TiNbRu4PtAl3 (Amm2)

This crystal was modelled from Ti2Ru4IrAl3 (Amm2; itself made from RuAl by substitution) by replacing 50% of the Ti by Nb in an ordered pattern, then replacing Ir by Pt.

VASP relaxed the cell in PBEsol, with PBE PAW potentials (Al, Ti_sv, Nb_sv, Ru_pv, Pt), a 450 eV cutoff, Gaussian smearing of 0.1 eV. A copy was also relaxed with the machine-learned potential PET-OMat-S.

Computing times, on virtual CPUs of a shared server
Method | k-points | One run
PBEsol (VASP) | 10×7×7 | 2.4 min on 4 CPUs
r2SCAN (VASP) | 10×7×7 | 2.4 min on 8 CPUs
PET-OMat-S | n/a | under 1 s on 1 CPU
One run is the wall time to compute the 10-atom cell from scratch, at fixed geometry with those k-points, plus any analysis of its bands, orbitals and charges, which differs between methods.

The density of states is a broadened average over interpolated bands, and can be 20% or more from the value at the Fermi level itself. The orbitals' densities at the program's own Fermi level add up to more than the PBEsol density of states. Two such values in three are over 10% too low, and some by half.

Method | Formation energy (eV/atom) | Volume per atom (Å³) | Bulk modulus (GPa) | Density of states at E_F (states/eV per atom)
PBEsol | −0.692 | 14.11 | n/a | 0.24
PET-OMat-S | −0.688 | 14.57 | 203 | n/a

It has no band gap in PBEsol.

At 0 K, PET-OMat-S finds no imaginary vibration in a supercell of 80 atoms.

Orthorhombic, Amm2 (No. 38), with a = 3.110 Å, b = 4.280 Å, c = 21.193 Å
Al 2a (0, 0, 0.9944), 2a (0, 0, 0.4017), 2a (0, 0, 0.8048)
Nb 2a (0, 0, 0.2078)
Ti 2a (0, 0, 0.5929)
Ru 2b (1/2, 0, 0.9004), 2b (1/2, 0, 0.3010), 2b (1/2, 0, 0.6966), 2b (1/2, 0, 0.5014)
Pt 2b (1/2, 0, 0.0990)